Relaxed structures: Be3Zn4Te7

One point defect at a time was put into Be3Zn4Te7: Be vacancy (site 2 of 3); Te vacancy (site 3 of 7); Te vacancy (site 5 of 7). The perfect cell has 42 atoms. Its lattice was held, and the atoms relaxed.

Be3Zn4Te7 (R3m), relaxed in PBEsol:
{"group": "R3m", "cell": {"a": 4.151, "c": 71.438}, "sites": [["Be", "3a", 0, 0, 0.0746], ["Be", "3a", 0, 0, 0.4968], ["Be", "3a", 0, 0, 0.7858], ["Te", "3a", 0, 0, 0.1087], ["Te", "3a", 0, 0, 0.2474], ["Te", "3a", 0, 0, 0.3976], ["Te", "3a", 0, 0, 0.5307], ["Te", "3a", 0, 0, 0.6808], ["Te", "3a", 0, 0, 0.8198], ["Te", "3a", 0, 0, 0.9641], ["Zn", "3a", 0, 0, 0.2109], ["Zn", "3a", 0, 0, 0.361], ["Zn", "3a", 0, 0, 0.6443], ["Zn", "3a", 0, 0, 0.9276]]}

A neutral Be vacancy (site 2 of 3) in Be3Zn4Te7 (R3m), 42-atom cell, spin-polarized, relaxed in r2SCAN:
41
Lattice="-6.2817 3.6267 0 6.2817 3.6267 0 -2.0939 -1.2089 -24.0099" pbc="T T T"
Te -0.001 -0.001 -22.985
Te -2.096 3.626 -22.989
Te 2.092 3.627 -22.985
Zn -2.095 1.209 -21.997
Zn -4.188 4.835 -21.997
Zn -0.003 4.834 -21.997
Te -2.099 1.216 -19.367
Te -4.184 4.827 -19.367
Te -0.014 4.828 -19.367
Be -4.196 2.413 -18.588
Be -0.006 2.415 -18.591
Be -2.099 6.041 -18.591
Te -4.264 2.374 -16.17
Te 0.085 2.36 -16.17
Te 4.18 2.52 -16.17
Be -6.281 3.619 -15.46
Be 2.088 3.631 -15.46
Te -6.277 3.628 -12.983
Te -2.084 3.632 -13.013
Te 2.097 3.631 -12.983
Be -2.089 1.234 -12.277
Be -4.163 4.827 -12.277
Be -0.015 4.827 -12.269
Te -2.091 1.217 -9.801
Te -4.179 4.834 -9.801
Te -0.002 4.834 -9.795
Zn -4.186 2.419 -8.837
Zn 0.004 2.417 -8.837
Zn 4.189 2.422 -8.837
Te -4.189 2.417 -6.194
Te 0.002 2.417 -6.194
Te 4.188 2.42 -6.194
Zn 0 0 -5.22
Zn -2.094 3.627 -5.226
Zn 2.094 3.627 -5.22
Te 0 0 -2.583
Te -2.094 3.626 -2.587
Te 2.094 3.626 -2.583
Zn -2.094 1.21 -1.606
Zn -4.187 4.835 -1.606
Zn -0.001 4.835 -1.609

A neutral Be vacancy (site 2 of 3) in Be3Zn4Te7 (R3m), 42-atom cell, spin-polarized, relaxed in PBEsol:
41
Lattice="-6.227 3.5952 0 6.227 3.5952 0 -2.0757 -1.1984 -23.8127" pbc="T T T"
Te -6.226 3.595 -22.78
Te -2.075 3.595 -22.781
Te 2.076 3.596 -22.78
Zn -2.075 1.199 -21.782
Zn 2.077 1.198 -21.782
Zn 0 4.793 -21.781
Te -2.074 1.204 -19.171
Te -4.145 4.792 -19.171
Te -0.003 4.792 -19.17
Be -4.146 2.4 -18.415
Be -0.002 2.399 -18.413
Be -2.074 5.989 -18.413
Te -4.196 2.371 -16.002
Te 0.046 2.37 -16.002
Te 4.151 2.45 -16.002
Be 0 0 -15.354
Be 2.075 3.595 -15.354
Te -2.076 3.595 -12.967
Te 0 0 -12.892
Te 2.075 3.595 -12.892
Be -2.076 1.223 -12.21
Be -4.13 4.781 -12.21
Be -0.022 4.781 -12.211
Te -2.076 1.209 -9.755
Te -4.143 4.788 -9.755
Te -0.011 4.787 -9.755
Zn -4.157 2.394 -8.788
Zn 0.004 2.393 -8.788
Zn 4.15 2.402 -8.788
Te -4.155 2.395 -6.162
Te 0.001 2.395 -6.162
Te 4.151 2.399 -6.162
Zn -0.001 -0.001 -5.18
Zn -2.077 3.595 -5.188
Zn 2.075 3.595 -5.18
Te 0 0 -2.562
Te -2.076 3.595 -2.568
Te 2.076 3.595 -2.562
Zn -2.076 1.2 -1.577
Zn -4.15 4.793 -1.577
Zn -0.001 4.793 -1.578

A neutral Te vacancy (site 3 of 7) in Be3Zn4Te7 (R3m), 42-atom cell, relaxed in r2SCAN:
41
Lattice="-6.2817 3.6267 0 6.2817 3.6267 0 -2.0939 -1.2089 -24.0099" pbc="T T T"
Te 0.023 0.017 -23.003
Te -2.068 3.639 -23.003
Te 2.112 3.637 -23.019
Zn -2.074 1.22 -22.041
Zn 2.121 1.226 -22.041
Zn 0.028 4.85 -22.041
Te -2.045 1.237 -19.383
Te 2.145 1.238 -19.385
Te 0.051 4.865 -19.385
Be -4.136 2.449 -18.63
Be 0.056 2.45 -18.633
Be -2.041 6.074 -18.63
Te -4.122 2.458 -16.16
Te 0.07 2.458 -16.163
Te -2.027 6.081 -16.16
Be 0.07 0.042 -15.398
Be -2.022 3.666 -15.398
Be 2.165 3.668 -15.394
Te 0.085 0.054 -12.92
Te -2.005 3.673 -12.92
Te 2.181 3.677 -12.913
Be -2.008 1.259 -12.599
Be -4.085 4.875 -12.073
Be 0.085 4.905 -12.073
Te 2.092 1.305 -9.691
Te 0.083 4.786 -9.691
Zn -4.041 2.437 -8.851
Zn 4.278 2.536 -8.851
Zn -1.457 1.577 -8.686
Te -0.078 2.373 -6.351
Te -4.217 2.416 -6.192
Te -2.11 6.02 -6.192
Zn 2.031 3.591 -5.327
Zn -0.049 0.044 -5.226
Zn -2.081 3.563 -5.226
Te 2.073 3.615 -2.654
Te -6.283 3.622 -2.59
Te -2.099 3.628 -2.59
Zn -2.115 1.197 -1.664
Zn 2.089 1.22 -1.639
Zn 0.007 4.826 -1.639

A neutral Te vacancy (site 3 of 7) in Be3Zn4Te7 (R3m), 42-atom cell, relaxed in PBEsol:
41
Lattice="-6.227 3.5952 0 6.227 3.5952 0 -2.0757 -1.1984 -23.8127" pbc="T T T"
Te 0.019 0.013 -22.812
Te -2.055 3.606 -22.812
Te 2.092 3.604 -22.835
Zn -2.061 1.207 -21.841
Zn 2.097 1.215 -21.841
Zn 0.025 4.804 -21.841
Te -2.041 1.218 -19.195
Te 2.111 1.22 -19.199
Te 0.036 4.814 -19.199
Be -4.116 2.419 -18.451
Be 0.039 2.419 -18.451
Be -2.038 6.011 -18.451
Te -4.111 2.425 -15.994
Te 0.049 2.425 -15.993
Te -2.031 6.013 -15.994
Be 0.038 0.031 -15.239
Be -2.03 3.613 -15.239
Be 2.131 3.627 -15.238
Te 0.053 0.031 -12.776
Te -2.022 3.626 -12.776
Te 2.136 3.63 -12.774
Be -2.014 1.234 -12.298
Be -4.094 4.822 -11.98
Be 0.053 4.829 -11.98
Te 2.01 1.289 -9.599
Te 0.045 4.692 -9.599
Zn -1.129 1.745 -8.916
Zn -3.937 2.364 -8.817
Zn 4.23 2.599 -8.817
Te -0.054 2.366 -6.361
Te -4.15 2.392 -6.184
Te 4.148 2.4 -6.184
Zn 2.017 3.561 -5.294
Zn -0.02 0.056 -5.23
Zn -2.037 3.55 -5.23
Te -6.216 3.594 -2.603
Te -2.071 3.605 -2.603
Te 2.061 3.587 -2.645
Zn -2.084 1.194 -1.665
Zn 2.079 1.209 -1.63
Zn 0.011 4.791 -1.63

A neutral Te vacancy (site 5 of 7) in Be3Zn4Te7 (R3m), 42-atom cell, relaxed in r2SCAN:
41
Lattice="-6.2817 3.6267 0 6.2817 3.6267 0 -2.0939 -1.2089 -24.0099" pbc="T T T"
Te -2.098 3.546 -23.007
Te -6.291 3.591 -22.952
Te 2.096 3.592 -22.954
Zn -4.153 4.781 -22.013
Zn -0.042 4.78 -22.013
Zn -2.098 1.158 -21.894
Te -4.174 4.663 -19.364
Te -0.021 4.663 -19.364
Te -2.098 1.094 -19.282
Be -4.221 2.276 -18.749
Be 0.025 2.275 -18.749
Be -2.098 4.896 -17.9
Te -4.219 2.389 -16.267
Te 0.024 2.389 -16.266
Be -2.098 3.837 -15.904
Be -5.751 3.918 -15.281
Be 1.558 3.917 -15.282
Te -2.097 3.809 -13.228
Te -0.006 0.097 -12.99
Te 2.093 3.723 -12.991
Be 2.139 1.295 -12.257
Be -2.097 1.419 -12.333
Be -0.052 4.921 -12.258
Te -2.097 1.323 -9.873
Te 2.105 1.292 -9.822
Te -0.017 4.918 -9.823
Zn -4.193 2.495 -8.841
Zn -0.002 2.495 -8.839
Zn 4.185 2.529 -8.846
Te -4.195 2.457 -6.214
Te -0.002 2.46 -6.212
Te 4.187 2.469 -6.217
Zn -0.002 0.041 -5.211
Zn -2.101 3.668 -5.227
Zn 2.094 3.664 -5.215
Te -0.002 0.002 -2.582
Te -2.106 3.623 -2.595
Te 2.099 3.621 -2.587
Zn -2.094 1.207 -1.578
Zn -4.192 4.831 -1.575
Zn -0.005 4.823 -1.621

A neutral Te vacancy (site 5 of 7) in Be3Zn4Te7 (R3m), 42-atom cell, relaxed in PBEsol:
41
Lattice="-6.227 3.5952 0 6.227 3.5952 0 -2.0757 -1.1984 -23.8127" pbc="T T T"
Te -6.236 3.543 -22.754
Te -2.08 3.48 -22.789
Te 2.077 3.544 -22.756
Zn -4.118 4.725 -21.816
Zn -0.041 4.724 -21.816
Zn -2.08 1.106 -21.676
Te -4.132 4.616 -19.189
Te -0.027 4.615 -19.189
Te -2.079 1.008 -19.069
Be -4.177 2.237 -18.581
Be 0.018 2.237 -18.581
Be -2.079 5.012 -17.76
Te -4.153 2.411 -16.138
Te -0.006 2.411 -16.137
Be -2.079 3.879 -15.757
Be 0.485 0.298 -15.181
Be 1.584 3.893 -15.181
Te -2.079 3.788 -13.14
Te -0.011 0.103 -12.891
Te 2.081 3.698 -12.892
Be -2.079 1.413 -12.254
Be 2.116 1.291 -12.181
Be -0.046 4.885 -12.182
Te -2.078 1.317 -9.812
Te 2.087 1.282 -9.762
Te -0.017 4.875 -9.763
Zn -4.158 2.474 -8.78
Zn 0 2.474 -8.776
Zn 4.149 2.512 -8.789
Te -4.158 2.43 -6.171
Te -0.002 2.43 -6.166
Te 4.151 2.442 -6.177
Zn -0.003 0.032 -5.165
Zn -2.082 3.631 -5.187
Zn 2.076 3.625 -5.173
Te -6.229 3.577 -2.553
Te -2.088 3.579 -2.572
Te 2.081 3.576 -2.562
Zn -2.075 1.184 -1.559
Zn -4.157 4.775 -1.555
Zn -0.005 4.76 -1.585
